Relaxed structures: MgZnO2

In strained MgZnO2, one O atom in 26 was replaced by N or F. All runs used one cell of 52 atoms, in which the atoms and the lattice normal to the strained plane relaxed.

N substituting for O in MgZnO2 (R-3m), under -1.5% of biaxial strain in the (0001) plane ({111} on the underlying cubic axes), 1 in 26, spin-polarized, relaxed in PBEsol:
{"group": "R3", "cell": {"a": 10.679, "c": 14.775}, "sites": [["Mg", "3a", 0, 0, 0.4997], ["Mg", "9b", 0.0255, 0.4359, 0.1664], ["Mg", "9b", 0.0514, 0.8718, 0.8342], ["Mg", "9b", 0.1025, 0.7438, 0.1667], ["Mg", "9b", 0.1792, 0.0509, 0.1673], ["N", "3a", 0, 0, 0.7446], ["O", "3a", 0, 0, 0.2481], ["O", "9b", 0.0231, 0.4354, 0.9157], ["O", "9b", 0.0241, 0.4348, 0.4196], ["O", "9b", 0.0512, 0.8718, 0.0862], ["O", "9b", 0.0521, 0.87, 0.5783], ["O", "9b", 0.1018, 0.743, 0.4187], ["O", "9b", 0.1035, 0.7443, 0.9147], ["O", "9b", 0.1797, 0.0514, 0.9151], ["O", "9b", 0.1797, 0.0514, 0.4184], ["Zn", "3a", 0, 0, 0.0007], ["Zn", "9b", 0.0258, 0.436, 0.667], ["Zn", "9b", 0.0512, 0.8715, 0.3337], ["Zn", "9b", 0.1025, 0.7445, 0.6666], ["Zn", "9b", 0.1763, 0.0503, 0.6671]]}

F substituting for O in MgZnO2 (R-3m), under -1.5% of biaxial strain in the (0001) plane ({111} on the underlying cubic axes), 1 in 26, relaxed in PBEsol:
{"group": "R3", "cell": {"a": 10.679, "c": 14.9}, "sites": [["F", "3a", 0, 0, 0.7676], ["Mg", "3a", 0, 0, 0.4999], ["Mg", "9b", 0.0241, 0.4354, 0.1656], ["Mg", "9b", 0.0527, 0.8674, 0.8379], ["Mg", "9b", 0.1028, 0.744, 0.1655], ["Mg", "9b", 0.1789, 0.0515, 0.1659], ["O", "3a", 0, 0, 0.2467], ["O", "9b", 0.028, 0.4357, 0.912], ["O", "9b", 0.03, 0.4394, 0.4189], ["O", "9b", 0.0507, 0.8725, 0.5816], ["O", "9b", 0.0515, 0.8716, 0.0853], ["O", "9b", 0.1023, 0.741, 0.9147], ["O", "9b", 0.1057, 0.743, 0.4192], ["O", "9b", 0.1795, 0.0508, 0.419], ["O", "9b", 0.1796, 0.051, 0.9146], ["Zn", "3a", 0, 0, 0.0002], ["Zn", "9b", 0.0259, 0.4371, 0.6671], ["Zn", "9b", 0.0502, 0.8727, 0.333], ["Zn", "9b", 0.1022, 0.7451, 0.6674], ["Zn", "9b", 0.1902, 0.0544, 0.6609]]}
